Relaxed structures: CrMn2Ni3P3

Biaxial strain was applied to CrMn2Ni3P3 in the (010) plane. Positive strain is tensile. Indices refer to the conventional cell of the ordered crystal (Amm2). On the hexagonal axes of the simpler crystal in which Cr and Mn aren't told apart, (010) is of the type {10-10}. The atoms and the rest of the lattice relaxed, so that the only stress is the imposed one.

CrMn2Ni3P3 (Amm2), -1% biaxial strain in the (010) plane, spin-polarized, relaxed in PBEsol (VASP):
{"group": "Amm2", "cell": {"a": 3.403, "b": 10.063, "c": 5.772}, "sites": [["Cr", "2a", 0, 0, 0.4012], ["Mn", "4d", 0, 0.2002, 0.8003], ["Ni", "2b", 0.5, 0, 0.7446], ["Ni", "4e", 0.5, 0.1295, 0.1271], ["P", "2a", 0, 0, 0.9987], ["P", "4e", 0.5, 0.1662, 0.5004]]}

CrMn2Ni3P3 (Amm2), -2% biaxial strain in the (010) plane, spin-polarized, relaxed in PBEsol (VASP):
{"group": "Amm2", "cell": {"a": 3.369, "b": 10.172, "c": 5.713}, "sites": [["Cr", "2a", 0, 0, 0.4032], ["Mn", "4d", 0, 0.1989, 0.798], ["Ni", "2b", 0.5, 0, 0.7449], ["Ni", "4e", 0.5, 0.1299, 0.1271], ["P", "2a", 0, 0, 0.9992], ["P", "4e", 0.5, "1/6", 0.5012]]}

CrMn2Ni3P3 (Amm2), -3% biaxial strain in the (010) plane, spin-polarized, relaxed in PBEsol (VASP):
{"group": "Amm2", "cell": {"a": 3.335, "b": 10.272, "c": 5.655}, "sites": [["Cr", "2a", 0, 0, 0.4049], ["Mn", "4d", 0, 0.1978, 0.7958], ["Ni", "2b", 0.5, 0, 0.7454], ["Ni", "4e", 0.5, 0.1305, 0.1269], ["P", "2a", 0, 0, 0.0004], ["P", "4e", 0.5, 0.167, 0.5019]]}
